Relaxed structures: InAlPAs

In InAlPAs, every P atom was replaced by N or Sb. Each began in the structure of InAlPAs, and the atoms and the lattice relaxed within its symmetry.

InAlNAs (Pmm2), relaxed in PBEsol:
{"group": "Pmm2", "cell": {"a": 3.429, "b": 3.92, "c": 5.391}, "sites": [["Al", "1c", 0.5, 0, 0.3074], ["As", "1d", 0.5, 0.5, 0.0405], ["In", "1b", 0, 0.5, 0.6781], ["N", "1a", 0, 0, 0.4741]]}
